Relaxed structures: Ti6Co7Al16

In Ti6Co7Al16, one Co atom in 7 (site 1 of 2) was replaced by Fe, Ni or Ir. All runs used one cell of 29 atoms, in which the atoms and the lattice relaxed.

Ti6Co7Al16 (Fm-3m), relaxed in PBEsol (VASP):
{"group": "Fm-3m", "cell": {"a": 11.662}, "sites": [["Al", "32f", 0.1186, 0.1186, 0.1186], ["Al", "32f", 0.1604, 0.1604, 0.3396], ["Co", "4a", 0, 0, 0], ["Co", "24d", 0, 0.25, 0.25], ["Ti", "24e", 0, 0, 0.3127]]}

Fe substituting for Co (site 1 of 2) in Ti6Co7Al16 (Fm-3m), 1 in 7, spin-polarized, relaxed in PBEsol (VASP):
{"group": "Fm-3m", "cell": {"a": 11.667}, "sites": [["Al", "32f", 0.1185, 0.1185, 0.1185], ["Al", "32f", 0.1604, 0.1604, 0.3396], ["Co", "24d", 0, 0.25, 0.25], ["Fe", "4a", 0, 0, 0], ["Ti", "24e", 0, 0, 0.3107]]}

Ni substituting for Co (site 1 of 2) in Ti6Co7Al16 (Fm-3m), 1 in 7, relaxed in PBEsol (VASP):
{"group": "Fm-3m", "cell": {"a": 11.674}, "sites": [["Al", "32f", 0.1196, 0.1196, 0.1196], ["Al", "32f", 0.1603, 0.1603, 0.3397], ["Co", "24d", 0, 0.25, 0.25], ["Ni", "4a", 0, 0, 0], ["Ti", "24e", 0, 0, 0.3159]]}

Ir substituting for Co (site 1 of 2) in Ti6Co7Al16 (Fm-3m), 1 in 7, relaxed in PBEsol (VASP):
{"group": "Fm-3m", "cell": {"a": 11.734}, "sites": [["Al", "32f", 0.1219, 0.1219, 0.1219], ["Al", "32f", 0.1592, 0.1592, 0.3408], ["Co", "24d", 0, 0.25, 0.25], ["Ir", "4a", 0, 0, 0], ["Ti", "24e", 0, 0, 0.3127]]}
